Relaxed structures: Mn3ZnN

Biaxial strain was applied to Mn3ZnN in the (001) plane. Positive strain is tensile. The atoms and the rest of the lattice relaxed, so that the only stress is the imposed one.

Mn3ZnN (Pm-3m), -1% biaxial strain in the (001) plane, spin-polarized, relaxed in PBEsol (Quantum ESPRESSO):
{"group": "P4/mmm", "cell": {"a": 3.69, "c": 3.746}, "sites": [["Mn", "1c", 0.5, 0.5, 0], ["Mn", "2e", 0, 0.5, 0.5], ["N", "1d", 0.5, 0.5, 0.5], ["Zn", "1a", 0, 0, 0]]}

Mn3ZnN (Pm-3m), -2% biaxial strain in the (001) plane, spin-polarized, relaxed in PBEsol (Quantum ESPRESSO):
{"group": "P4/mmm", "cell": {"a": 3.652, "c": 3.765}, "sites": [["Mn", "1c", 0.5, 0.5, 0], ["Mn", "2e", 0, 0.5, 0.5], ["N", "1d", 0.5, 0.5, 0.5], ["Zn", "1a", 0, 0, 0]]}

Mn3ZnN (Pm-3m), -3% biaxial strain in the (001) plane, spin-polarized, relaxed in PBEsol (Quantum ESPRESSO):
{"group": "P4/mmm", "cell": {"a": 3.615, "c": 3.787}, "sites": [["Mn", "1c", 0.5, 0.5, 0], ["Mn", "2e", 0, 0.5, 0.5], ["N", "1d", 0.5, 0.5, 0.5], ["Zn", "1a", 0, 0, 0]]}

Mn3ZnN (Pm-3m), -3% biaxial strain in the (001) plane, other dimensions held, spin-polarized, relaxed in PBEsol (Quantum ESPRESSO):
{"group": "P4/mmm", "cell": {"a": 3.615, "c": 3.727}, "sites": [["Mn", "1c", 0.5, 0.5, 0], ["Mn", "2e", 0, 0.5, 0.5], ["N", "1d", 0.5, 0.5, 0.5], ["Zn", "1a", 0, 0, 0]]}
